Relaxed structures: SnSiO4

A uniaxial stress strained SnSiO4 along [100]. Positive strain is tensile. Indices refer to the conventional cell of the ordered crystal (Cc). The atoms and the rest of the lattice relaxed, so that the only stress is the imposed one.

SnSiO4 (Cc), -0.5% uniaxial strain along [100], relaxed in PBE (VASP):
{"group": "Cc", "cell": {"a": 12.188, "b": 9.028, "c": 5.12, "beta": 113.71}, "sites": [["O", "4a", 0.0179, 0.3086, 0.2057], ["O", "4a", 0.1521, 0.4602, 0.6738], ["O", "4a", 0.2554, 0.2894, 0.4069], ["O", "4a", 0.3273, 0.0787, 0.97], ["Si", "4a", 0.1441, 0.3991, 0.3664], ["Sn", "4a", 0.3532, 0.1264, 0.6219]]}

SnSiO4 (Cc), -1% uniaxial strain along [100], relaxed in PBE (VASP):
{"group": "Cc", "cell": {"a": 12.127, "b": 9.059, "c": 5.118, "beta": 113.51}, "sites": [["O", "4a", 0.018, 0.3098, 0.2065], ["O", "4a", 0.1531, 0.4602, 0.6749], ["O", "4a", 0.256, 0.2896, 0.4065], ["O", "4a", 0.3259, 0.0783, 0.9687], ["Si", "4a", 0.1447, 0.3996, 0.3669], ["Sn", "4a", 0.3523, 0.126, 0.621]]}

SnSiO4 (Cc), -1.5% uniaxial strain along [100], relaxed in PBE (VASP):
{"group": "Cc", "cell": {"a": 12.065, "b": 9.1, "c": 5.123, "beta": 113.39}, "sites": [["O", "4a", 0.0179, 0.3117, 0.2078], ["O", "4a", 0.1547, 0.4607, 0.6757], ["O", "4a", 0.2566, 0.2895, 0.4064], ["O", "4a", 0.324, 0.0777, 0.9669], ["Si", "4a", 0.1455, 0.4001, 0.3676], ["Sn", "4a", 0.3512, 0.1253, 0.6203]]}

SnSiO4 (Cc), -1.5% uniaxial strain along [100], other dimensions held, relaxed in PBE (VASP):
{"group": "Cc", "cell": {"a": 12.065, "b": 8.998, "c": 5.11, "beta": 113.59}, "sites": [["O", "4a", 0.0182, 0.3082, 0.2047], ["O", "4a", 0.1521, 0.4576, 0.677], ["O", "4a", 0.2575, 0.2915, 0.4043], ["O", "4a", 0.3254, 0.0795, 0.9698], ["Si", "4a", 0.1446, 0.3998, 0.3672], ["Sn", "4a", 0.3522, 0.1263, 0.6216]]}
